Relaxed structures: Mg5CdS3Se3

In Mg5CdS3Se3, a fraction x of the S atoms was replaced by Te. Every composition used one cell of 12 atoms with 3 of these sites, and the atoms and the lattice relaxed.

Mg5CdS3Se3 (Pmm2), relaxed in HSE06 (our DFT code):
{"group": "Pmm2", "cell": {"a": 3.798, "b": 5.378, "c": 11.452}, "sites": [["Cd", "1d", 0.5, 0.5, 0.1577], ["Mg", "1a", 0, 0, 0.3466], ["Mg", "1a", 0, 0, 0.6677], ["Mg", "1a", 0, 0, 0.988], ["Mg", "1d", 0.5, 0.5, 0.5038], ["Mg", "1d", 0.5, 0.5, 0.8377], ["S", "1b", 0, 0.5, 0.9875], ["S", "1c", 0.5, 0, 0.5051], ["S", "1c", 0.5, 0, 0.8319], ["Se", "1b", 0, 0.5, 0.3403], ["Se", "1b", 0, 0.5, 0.6692], ["Se", "1c", 0.5, 0, 0.1646]]}

Mg5CdS3Se3 (Pmm2), relaxed in PBEsol (our DFT code):
{"group": "Pmm2", "cell": {"a": 3.785, "b": 5.356, "c": 11.4}, "sites": [["Cd", "1d", 0.5, 0.5, 0.1573], ["Mg", "1a", 0, 0, 0.346], ["Mg", "1a", 0, 0, 0.6679], ["Mg", "1a", 0, 0, 0.989], ["Mg", "1d", 0.5, 0.5, 0.5032], ["Mg", "1d", 0.5, 0.5, 0.8379], ["S", "1b", 0, 0.5, 0.9889], ["S", "1c", 0.5, 0, 0.5051], ["S", "1c", 0.5, 0, 0.832], ["Se", "1b", 0, 0.5, 0.3384], ["Se", "1b", 0, 0.5, 0.6692], ["Se", "1c", 0.5, 0, 0.1651]]}

Mg5CdS3Se3 (Pmm2), relaxed in r2SCAN (our DFT code):
{"group": "Pmm2", "cell": {"a": 3.803, "b": 5.384, "c": 11.465}, "sites": [["Cd", "1d", 0.5, 0.5, 0.1581], ["Mg", "1a", 0, 0, 0.346], ["Mg", "1a", 0, 0, 0.6676], ["Mg", "1a", 0, 0, 0.9884], ["Mg", "1d", 0.5, 0.5, 0.5038], ["Mg", "1d", 0.5, 0.5, 0.8376], ["S", "1b", 0, 0.5, 0.9878], ["S", "1c", 0.5, 0, 0.5048], ["S", "1c", 0.5, 0, 0.8319], ["Se", "1b", 0, 0.5, 0.3402], ["Se", "1b", 0, 0.5, 0.6691], ["Se", "1c", 0.5, 0, 0.1645]]}

Mg5CdS3Se3 (Pmm2), relaxed in PBEsol+D3(BJ) (GPAW):
{"group": "Pmm2", "cell": {"a": 3.735, "b": 5.287, "c": 11.25}, "sites": [["Cd", "1d", 0.5, 0.5, 0.1571], ["Mg", "1a", 0, 0, 0.3459], ["Mg", "1a", 0, 0, 0.668], ["Mg", "1a", 0, 0, 0.9893], ["Mg", "1d", 0.5, 0.5, 0.5033], ["Mg", "1d", 0.5, 0.5, 0.8374], ["S", "1b", 0, 0.5, 0.9887], ["S", "1c", 0.5, 0, 0.5053], ["S", "1c", 0.5, 0, 0.8319], ["Se", "1b", 0, 0.5, 0.3384], ["Se", "1b", 0, 0.5, 0.6692], ["Se", "1c", 0.5, 0, 0.1655]]}

Mg5CdS3Se3 (Pmm2), relaxed in vdW-DF2 (VASP):
{"group": "Pmm2", "cell": {"a": 3.892, "b": 5.515, "c": 11.775}, "sites": [["Cd", "1d", 0.5, 0.5, 0.158], ["Mg", "1a", 0, 0, 0.3496], ["Mg", "1a", 0, 0, 0.6679], ["Mg", "1a", 0, 0, 0.9851], ["Mg", "1d", 0.5, 0.5, 0.5054], ["Mg", "1d", 0.5, 0.5, 0.8379], ["S", "1b", 0, 0.5, 0.9827], ["S", "1c", 0.5, 0, 0.5055], ["S", "1c", 0.5, 0, 0.8314], ["Se", "1b", 0, 0.5, 0.3442], ["Se", "1b", 0, 0.5, 0.6689], ["Se", "1c", 0.5, 0, 0.1636]]}

Mg5CdS3Se3 (Pmm2), relaxed in LDA (CP2K):
{"group": "Pmm2", "cell": {"a": 3.778, "b": 5.338, "c": 11.371}, "sites": [["Cd", "1d", 0.5, 0.5, 0.1576], ["Mg", "1a", 0, 0, 0.3463], ["Mg", "1a", 0, 0, 0.6672], ["Mg", "1a", 0, 0, 0.9899], ["Mg", "1d", 0.5, 0.5, 0.5032], ["Mg", "1d", 0.5, 0.5, 0.8368], ["S", "1b", 0, 0.5, 0.9891], ["S", "1c", 0.5, 0, 0.5054], ["S", "1c", 0.5, 0, 0.8318], ["Se", "1b", 0, 0.5, 0.3385], ["Se", "1b", 0, 0.5, 0.6689], ["Se", "1c", 0.5, 0, 0.1654]]}

Mg5CdTeS2Se3 (Pmm2), relaxed in PBEsol (our DFT code):
{"group": "Pmm2", "cell": {"a": 3.865, "b": 5.493, "c": 11.648}, "sites": [["Cd", "1d", 0.5, 0.5, 0.1601], ["Mg", "1a", 0, 0, 0.0123], ["Mg", "1a", 0, 0, 0.3428], ["Mg", "1a", 0, 0, 0.6422], ["Mg", "1d", 0.5, 0.5, 0.5024], ["Mg", "1d", 0.5, 0.5, 0.8427], ["S", "1b", 0, 0.5, 0.9987], ["S", "1c", 0.5, 0, 0.4946], ["Se", "1b", 0, 0.5, 0.3382], ["Se", "1b", 0, 0.5, 0.6631], ["Se", "1c", 0.5, 0, 0.173], ["Te", "1c", 0.5, 0, 0.8298]]}

Mg5CdTeS2Se3 (Pmm2), relaxed in r2SCAN (our DFT code):
{"group": "Pmm2", "cell": {"a": 3.886, "b": 5.529, "c": 11.717}, "sites": [["Cd", "1d", 0.5, 0.5, 0.1607], ["Mg", "1a", 0, 0, 0.0119], ["Mg", "1a", 0, 0, 0.3431], ["Mg", "1a", 0, 0, 0.6428], ["Mg", "1d", 0.5, 0.5, 0.5025], ["Mg", "1d", 0.5, 0.5, 0.8421], ["S", "1b", 0, 0.5, 0.9978], ["S", "1c", 0.5, 0, 0.495], ["Se", "1b", 0, 0.5, 0.3395], ["Se", "1b", 0, 0.5, 0.6618], ["Se", "1c", 0.5, 0, 0.1724], ["Te", "1c", 0.5, 0, 0.8303]]}

Mg5CdTeS2Se3 (Pmm2), relaxed in PBEsol+D3(BJ) (GPAW):
{"group": "Pmm2", "cell": {"a": 3.813, "b": 5.418, "c": 11.486}, "sites": [["Cd", "1d", 0.5, 0.5, 0.1597], ["Mg", "1a", 0, 0, 0.0123], ["Mg", "1a", 0, 0, 0.3428], ["Mg", "1a", 0, 0, 0.6425], ["Mg", "1d", 0.5, 0.5, 0.5025], ["Mg", "1d", 0.5, 0.5, 0.8419], ["S", "1b", 0, 0.5, 0.9979], ["S", "1c", 0.5, 0, 0.4947], ["Se", "1b", 0, 0.5, 0.3384], ["Se", "1b", 0, 0.5, 0.6639], ["Se", "1c", 0.5, 0, 0.1736], ["Te", "1c", 0.5, 0, 0.8297]]}

Mg5CdTeS2Se3 (Pmm2), relaxed in vdW-DF2 (VASP):
{"group": "Pmm2", "cell": {"a": 3.986, "b": 5.67, "c": 12.055}, "sites": [["Cd", "1d", 0.5, 0.5, 0.1624], ["Mg", "1a", 0, 0, 0.0098], ["Mg", "1a", 0, 0, 0.3455], ["Mg", "1a", 0, 0, 0.6409], ["Mg", "1d", 0.5, 0.5, 0.5051], ["Mg", "1d", 0.5, 0.5, 0.8466], ["S", "1b", 0, 0.5, 0.9935], ["S", "1c", 0.5, 0, 0.4945], ["Se", "1b", 0, 0.5, 0.3427], ["Se", "1b", 0, 0.5, 0.6595], ["Se", "1c", 0.5, 0, 0.1706], ["Te", "1c", 0.5, 0, 0.8289]]}

Mg5CdTeS2Se3 (Pmm2), relaxed in LDA (CP2K):
{"group": "Pmm2", "cell": {"a": 3.863, "b": 5.477, "c": 11.629}, "sites": [["Cd", "1d", 0.5, 0.5, 0.1614], ["Mg", "1a", 0, 0, 0.0123], ["Mg", "1a", 0, 0, 0.3409], ["Mg", "1a", 0, 0, 0.6431], ["Mg", "1d", 0.5, 0.5, 0.5027], ["Mg", "1d", 0.5, 0.5, 0.8436], ["S", "1b", 0, 0.5, 0.9994], ["S", "1c", 0.5, 0, 0.4942], ["Se", "1b", 0, 0.5, 0.3377], ["Se", "1b", 0, 0.5, 0.6628], ["Se", "1c", 0.5, 0, 0.172], ["Te", "1c", 0.5, 0, 0.8298]]}

Mg5CdTe2SSe3 (Pmm2), relaxed in PBEsol (our DFT code):
{"group": "Pmm2", "cell": {"a": 3.944, "b": 5.621, "c": 11.896}, "sites": [["Cd", "1d", 0.5, 0.5, 0.1813], ["Mg", "1a", 0, 0, 0.3181], ["Mg", "1a", 0, 0, 0.6875], ["Mg", "1a", 0, 0, 0.9867], ["Mg", "1d", 0.5, 0.5, 0.5042], ["Mg", "1d", 0.5, 0.5, 0.8194], ["S", "1c", 0.5, 0, 0.8316], ["Se", "1b", 0, 0.5, 0.342], ["Se", "1b", 0, 0.5, 0.6693], ["Se", "1c", 0.5, 0, 0.1608], ["Te", "1b", 0, 0.5, 0.9964], ["Te", "1c", 0.5, 0, 0.5027]]}

Mg5CdTe2SSe3 (Pmm2), relaxed in r2SCAN (our DFT code):
{"group": "Pmm2", "cell": {"a": 3.967, "b": 5.661, "c": 11.974}, "sites": [["Cd", "1d", 0.5, 0.5, 0.1803], ["Mg", "1a", 0, 0, 0.3196], ["Mg", "1a", 0, 0, 0.6877], ["Mg", "1a", 0, 0, 0.9876], ["Mg", "1d", 0.5, 0.5, 0.5033], ["Mg", "1d", 0.5, 0.5, 0.8183], ["S", "1c", 0.5, 0, 0.8314], ["Se", "1b", 0, 0.5, 0.3419], ["Se", "1b", 0, 0.5, 0.6695], ["Se", "1c", 0.5, 0, 0.1627], ["Te", "1b", 0, 0.5, 0.9944], ["Te", "1c", 0.5, 0, 0.5033]]}

Mg5CdTe2SSe3 (Pmm2), relaxed in vdW-DF2 (VASP):
{"group": "Pmm2", "cell": {"a": 4.068, "b": 5.821, "c": 12.344}, "sites": [["Cd", "1d", 0.5, 0.5, 0.1797], ["Mg", "1a", 0, 0, 0.3195], ["Mg", "1a", 0, 0, 0.6892], ["Mg", "1a", 0, 0, 0.9839], ["Mg", "1d", 0.5, 0.5, 0.5027], ["Mg", "1d", 0.5, 0.5, 0.8166], ["S", "1c", 0.5, 0, 0.8308], ["Se", "1b", 0, 0.5, 0.346], ["Se", "1b", 0, 0.5, 0.6712], ["Se", "1c", 0.5, 0, 0.1645], ["Te", "1b", 0, 0.5, 0.9909], ["Te", "1c", 0.5, 0, 0.505]]}

Mg5CdTe3Se3 (Pmm2), relaxed in PBEsol (our DFT code):
{"group": "Pmm2", "cell": {"a": 4.026, "b": 5.72, "c": 12.157}, "sites": [["Cd", "1d", 0.5, 0.5, 0.1767], ["Mg", "1a", 0, 0, 0.0195], ["Mg", "1a", 0, 0, 0.3234], ["Mg", "1a", 0, 0, 0.6686], ["Mg", "1d", 0.5, 0.5, 0.4974], ["Mg", "1d", 0.5, 0.5, 0.8097], ["Se", "1b", 0, 0.5, 0.3378], ["Se", "1b", 0, 0.5, 0.6591], ["Se", "1c", 0.5, 0, 0.1735], ["Te", "1b", 0, 0.5, 0.9981], ["Te", "1c", 0.5, 0, 0.4977], ["Te", "1c", 0.5, 0, 0.8383]]}

Mg5CdTe3Se3 (Pmm2), relaxed in r2SCAN (our DFT code):
{"group": "Pmm2", "cell": {"a": 4.056, "b": 5.767, "c": 12.218}, "sites": [["Cd", "1d", 0.5, 0.5, 0.1771], ["Mg", "1a", 0, 0, 0.0176], ["Mg", "1a", 0, 0, 0.3231], ["Mg", "1a", 0, 0, 0.6678], ["Mg", "1d", 0.5, 0.5, 0.4984], ["Mg", "1d", 0.5, 0.5, 0.811], ["Se", "1b", 0, 0.5, 0.3391], ["Se", "1b", 0, 0.5, 0.6605], ["Se", "1c", 0.5, 0, 0.1731], ["Te", "1b", 0, 0.5, 0.9989], ["Te", "1c", 0.5, 0, 0.4973], ["Te", "1c", 0.5, 0, 0.8361]]}

Mg5CdTe3Se3 (Pmm2), relaxed in PBEsol+D3(BJ) (GPAW):
{"group": "Pmm2", "cell": {"a": 3.963, "b": 5.636, "c": 11.975}, "sites": [["Cd", "1d", 0.5, 0.5, 0.176], ["Mg", "1a", 0, 0, 0.0202], ["Mg", "1a", 0, 0, 0.3241], ["Mg", "1a", 0, 0, 0.6692], ["Mg", "1d", 0.5, 0.5, 0.4974], ["Mg", "1d", 0.5, 0.5, 0.8093], ["Se", "1b", 0, 0.5, 0.338], ["Se", "1b", 0, 0.5, 0.6582], ["Se", "1c", 0.5, 0, 0.1737], ["Te", "1b", 0, 0.5, 0.9961], ["Te", "1c", 0.5, 0, 0.4981], ["Te", "1c", 0.5, 0, 0.8396]]}

Mg5CdTe3Se3 (Pmm2), relaxed in vdW-DF2 (VASP):
{"group": "Pmm2", "cell": {"a": 4.169, "b": 5.93, "c": 12.632}, "sites": [["Cd", "1d", 0.5, 0.5, 0.176], ["Mg", "1a", 0, 0, 0.0191], ["Mg", "1a", 0, 0, 0.3251], ["Mg", "1a", 0, 0, 0.6679], ["Mg", "1d", 0.5, 0.5, 0.4952], ["Mg", "1d", 0.5, 0.5, 0.805], ["Se", "1b", 0, 0.5, 0.3438], ["Se", "1b", 0, 0.5, 0.6616], ["Se", "1c", 0.5, 0, 0.1749], ["Te", "1b", 0, 0.5, 0.9966], ["Te", "1c", 0.5, 0, 0.499], ["Te", "1c", 0.5, 0, 0.8357]]}
